Relaxed structures: RhPt4Al5

Films of RhPt4Al5 with (110) faces were cut to different thicknesses. Each has the bulk's composition, and bare surfaces. Indices refer to the conventional cell of the ordered crystal (P4/m). On the cubic axes of the simpler crystal in which Rh and Pt aren't told apart, (110) is of the type {310}. The in-plane lattice was held at the bulk's, and all atoms relaxed.

RhPt4Al5 (P4/m), relaxed in r2SCAN:
{"group": "P4/m", "cell": {"a": 6.763, "c": 3.108}, "sites": [["Al", "1a", 0, 0, 0], ["Al", "4j", 0.1997, 0.4078, 0], ["Pt", "4k", 0.116, 0.7069, 0.5], ["Rh", "1d", 0.5, 0.5, 0.5]]}

RhPt4Al5 (P4/m), relaxed in PBEsol:
{"group": "P4/m", "cell": {"a": 6.748, "c": 3.102}, "sites": [["Al", "1a", 0, 0, 0], ["Al", "4j", 0.2, 0.4075, 0], ["Pt", "4k", 0.1149, 0.7065, 0.5], ["Rh", "1d", 0.5, 0.5, 0.5]]}

The (110) surface of RhPt4Al5 (P4/m), 4.8 Å film, relaxed in r2SCAN:
10
Lattice="3.1073 0 0 0 9.5648 0 0 0 16.8963" pbc="T T F"
Al 0 0.994 6.728
Pt 1.554 5.68 6.726
Pt 1.554 2.824 7.292
Al 0 7.501 7.553
Rh 1.554 0 8.448
Al 0 4.782 8.448
Al 0 2.064 9.343
Pt 1.554 6.741 9.604
Pt 1.554 3.884 10.171
Al 0 8.571 10.168

The (110) surface of RhPt4Al5 (P4/m), 4.8 Å film, relaxed in PBEsol:
10
Lattice="3.1025 0 0 0 9.5433 0 0 0 16.8963" pbc="T T F"
Al 0 0.991 6.725
Pt 1.551 5.656 6.724
Pt 1.551 2.817 7.328
Al 0 7.497 7.526
Rh 1.551 0 8.448
Al 0 4.772 8.448
Al 0 2.046 9.37
Pt 1.551 6.726 9.568
Pt 1.551 3.887 10.172
Al 0 8.552 10.172

The (110) surface of RhPt4Al5 (P4/m), 9.5 Å film, relaxed in r2SCAN:
20
Lattice="3.1073 0 0 0 9.5648 0 0 0 21.6678" pbc="T T F"
Pt 1.554 5.6 6.632
Al 0 0.912 6.71
Al 0 7.423 7.358
Pt 1.554 2.689 7.53
Rh 1.554 9.302 8.298
Al 0 4.673 8.351
Al 0 1.815 9.371
Pt 1.554 6.6 9.504
Al 0 8.61 10.258
Pt 1.554 3.81 10.388
Pt 1.554 0.973 11.28
Al 0 5.737 11.409
Pt 1.554 7.747 12.164
Al 0 2.968 12.297
Al 0 0.109 13.317
Rh 1.554 5.045 13.37
Pt 1.554 2.094 14.138
Al 0 6.924 14.31
Al 0 3.87 14.958
Pt 1.554 8.747 15.036

The (110) surface of RhPt4Al5 (P4/m), 9.5 Å film, relaxed in PBEsol:
20
Lattice="3.1025 0 0 0 9.5433 0 0 0 21.6678" pbc="T T F"
Al 0 0.917 6.705
Pt 1.551 5.587 6.662
Al 0 7.429 7.359
Pt 1.551 2.699 7.539
Rh 1.551 9.303 8.318
Al 0 4.667 8.373
Al 0 1.813 9.372
Pt 1.551 6.601 9.502
Al 0 8.593 10.264
Pt 1.551 3.805 10.388
Pt 1.551 0.966 11.28
Al 0 5.722 11.404
Pt 1.551 7.714 12.166
Al 0 2.959 12.296
Al 0 0.105 13.294
Rh 1.551 5.012 13.35
Pt 1.551 2.073 14.129
Al 0 6.886 14.309
Al 0 3.855 14.963
Pt 1.551 8.728 15.006

The (110) surface of RhPt4Al5 (P4/m), 14.3 Å film, relaxed in r2SCAN:
30
Lattice="3.1073 0 0 0 9.5648 0 0 0 26.4393" pbc="T T F"
Pt 1.554 5.729 6.632
Al 0 0.997 6.77
Al 0 7.537 7.404
Pt 1.554 2.78 7.577
Al 0 4.783 8.329
Rh 1.554 9.407 8.364
Al 0 1.882 9.403
Pt 1.554 6.74 9.542
Pt 1.554 3.932 10.327
Al 0 8.641 10.335
Pt 1.554 0.978 11.271
Al 0 5.745 11.374
Al 0 2.934 12.222
Pt 1.554 7.637 12.36
Al 0 0 13.22
Rh 1.554 4.782 13.22
Pt 1.554 1.928 14.079
Al 0 6.631 14.217
Al 0 3.82 15.065
Pt 1.554 8.587 15.168
Al 0 0.924 16.104
Pt 1.554 5.633 16.112
Pt 1.554 2.825 16.897
Al 0 7.683 17.037
Rh 1.554 0.158 18.076
Al 0 4.782 18.11
Pt 1.554 6.784 18.863
Al 0 2.028 19.036
Al 0 8.567 19.67
Pt 1.554 3.836 19.807

The (110) surface of RhPt4Al5 (P4/m), 14.3 Å film, relaxed in PBEsol:
30
Lattice="3.1025 0 0 0 9.5433 0 0 0 26.4393" pbc="T T F"
Pt 1.551 5.692 6.662
Al 0 0.989 6.76
Al 0 7.521 7.397
Pt 1.551 2.774 7.59
Al 0 4.76 8.357
Rh 1.551 9.382 8.374
Al 0 1.863 9.406
Pt 1.551 6.716 9.542
Pt 1.551 3.907 10.341
Al 0 8.622 10.331
Pt 1.551 0.982 11.289
Al 0 5.726 11.374
Al 0 2.923 12.237
Pt 1.551 7.625 12.339
Al 0 0 13.22
Rh 1.551 4.772 13.22
Pt 1.551 1.918 14.1
Al 0 6.62 14.202
Al 0 3.817 15.065
Pt 1.551 8.562 15.151
Al 0 0.921 16.108
Pt 1.551 5.637 16.098
Pt 1.551 2.828 16.898
Al 0 7.68 17.033
Rh 1.551 0.162 18.065
Al 0 4.783 18.082
Pt 1.551 6.769 18.85
Al 0 2.023 19.042
Al 0 8.555 19.679
Pt 1.551 3.851 19.777

The (110) surface of RhPt4Al5 (P4/m), 19.1 Å film, relaxed in r2SCAN:
40
Lattice="3.1073 0 0 0 9.5648 0 0 0 31.2108" pbc="T T F"
Pt 1.554 5.767 6.663
Al 0 1.038 6.769
Al 0 7.575 7.443
Pt 1.554 2.84 7.548
Al 0 4.84 8.369
Rh 1.554 9.455 8.37
Al 0 1.964 9.369
Pt 1.554 6.788 9.613
Pt 1.554 3.985 10.355
Al 0 8.695 10.352
Pt 1.554 1.069 11.198
Al 0 5.776 11.437
Al 0 2.97 12.243
Pt 1.554 7.665 12.418
Al 0 0.075 13.151
Rh 1.554 4.78 13.294
Pt 1.554 1.966 14.11
Al 0 6.656 14.245
Al 0 3.806 15.135
Pt 1.554 8.705 15.087
Al 0 0.977 16.075
Pt 1.554 5.642 16.124
Al 0 7.691 16.966
Pt 1.554 2.817 17.101
Rh 1.554 0.003 17.916
Al 0 4.707 18.06
Pt 1.554 6.682 18.793
Al 0 1.812 18.968
Al 0 8.571 19.774
Pt 1.554 3.713 20.012
Pt 1.554 0.797 20.856
Al 0 5.652 20.858
Pt 1.554 7.559 21.598
Al 0 2.818 21.842
Rh 1.554 4.892 22.841
Al 0 9.507 22.842
Pt 1.554 1.943 23.663
Al 0 6.772 23.768
Al 0 3.745 24.442
Pt 1.554 8.58 24.548

The (110) surface of RhPt4Al5 (P4/m), 19.1 Å film, relaxed in PBEsol:
40
Lattice="3.1025 0 0 0 9.5433 0 0 0 31.2108" pbc="T T F"
Pt 1.551 5.749 6.691
Al 0 1.032 6.768
Al 0 7.572 7.448
Pt 1.551 2.841 7.559
Al 0 4.826 8.391
Rh 1.551 9.443 8.399
Al 0 1.955 9.375
Pt 1.551 6.77 9.616
Pt 1.551 3.97 10.362
Al 0 8.677 10.362
Pt 1.551 1.076 11.216
Al 0 5.761 11.443
Al 0 2.969 12.253
Pt 1.551 7.647 12.41
Al 0 0.073 13.153
Rh 1.551 4.772 13.304
Pt 1.551 1.96 14.114
Al 0 6.643 14.246
Al 0 3.799 15.137
Pt 1.551 8.682 15.083
Al 0 0.973 16.073
Pt 1.551 5.633 16.128
Al 0 7.672 16.965
Pt 1.551 2.812 17.097
Rh 1.551 0 17.907
Al 0 4.698 18.057
Pt 1.551 6.668 18.801
Al 0 1.802 18.958
Al 0 8.554 19.768
Pt 1.551 3.695 19.995
Pt 1.551 0.801 20.849
Al 0 5.638 20.849
Pt 1.551 7.545 21.595
Al 0 2.817 21.836
Rh 1.551 4.872 22.812
Al 0 9.489 22.82
Pt 1.551 1.931 23.652
Al 0 6.743 23.763
Al 0 3.74 24.443
Pt 1.551 8.565 24.52
